Relaxed structures: CoNi2Si6

In CoNi2Si6, a fraction x of the Ni atoms was replaced by Ru. Every composition used one cell of 9 atoms with 2 of these sites, and the atoms and the lattice relaxed.

CoNiRuSi6 (Imm2), unstable to distortion according to a learned potential, relaxed in PBEsol (VASP):
{"group": "Imm2", "cell": {"a": 3.788, "b": 5.529, "c": 11.486}, "sites": [["Co", "2b", 0, 0.5, 0.4966], ["Ni", "2b", 0, 0.5, 0.8362], ["Ru", "2b", 0, 0.5, 0.1675], ["Si", "4d", 0, 0.239, 0.997], ["Si", "4d", 0, 0.2444, 0.3387], ["Si", "4d", 0, 0.2711, 0.6642]]}
